Crystal record: BaW2S6 (C2/m)

This crystal was modelled from BaW2O6 (C2/m) by replacing O by S.

How was it computed?
HSE06: hybrid DFT, gave the structure
r2SCAN: meta-GGA DFT, relaxed for itself
HISS+SOC: hybrid DFT, relaxed for itself
PET-MAD-S 1.6: machine-learned potential, relaxed for itself

Computing times, on virtual CPUs of a shared AMD EPYC server
Method | k-points | One run
HSE06 | 4×4×3 | 55 s on 2 CPUs
r2SCAN | 5×5×4 | 66 s on 1 CPU
r2SCAN (second run) | 5×5×4 | 28 s on 1 CPU
HISS+SOC | 3×3×2 | 5.4 min on 2 CPUs
PET-MAD-S 1.6 | n/a | under 1 s on 1 CPU
One run is the wall time to compute the 9-atom cell from scratch, at fixed geometry with those k-points, plus any analysis of its bands, orbitals and charges, which differs between methods. Semilocal runs correct the energies, forces and stresses of HSE06 and HISS+SOC for a coarse k-mesh, and a single run's time leaves them out.

The formation energy's elemental references include the S8 molecule. HISS is a doubly range-separated hybrid on PBE, with exact exchange only at middle range.

What does the calculation predict?
Property | HSE06 | r2SCAN | HISS+SOC | PET-MAD-S 1.6
Band gap (eV) | 1.26 | 0.78 | 1.58 | n/a
Formation energy (eV/atom) | −0.901 | −1.006 | n/a | n/a
Volume per atom (Å³) | 25.14 | 25.27 | 24.93 | 25.40
Bulk modulus (GPa) | n/a | n/a | 53 | 54
Harmonic-mean electron mass (m_e) | n/a | 0.652 | n/a | n/a
Harmonic-mean hole mass (m_e) | n/a | 0.66 | 0.72 | n/a
Shear modulus (GPa) | n/a | n/a | 19 | 19
Debye temperature from elasticity (K) | n/a | n/a | 222 | 222
Highest TO phonon at Γ (cm⁻¹) | 436 | 423 | 451 | 435

In HSE06 the gap is indirect.

What is known of its stability?
At 0 K, HSE06 finds no imaginary vibration at the zone centre.

Where are the atoms?
{"space_group": "C2/m (No. 12)", "abc_angstrom": [5.943, 10.671, 7.242], "angles": [90, 99.84, 90], "sites": [["S", "4i", 0.581, 0, 0.2658], ["S", "8j", 0.1506, 0.1894, 0.3235], ["Ba", "2a", 0, 0, 0], ["W", "4h", 0, 0.3673, 0.5]]}

Ba has 8 S at 3.11 to 3.65 Å.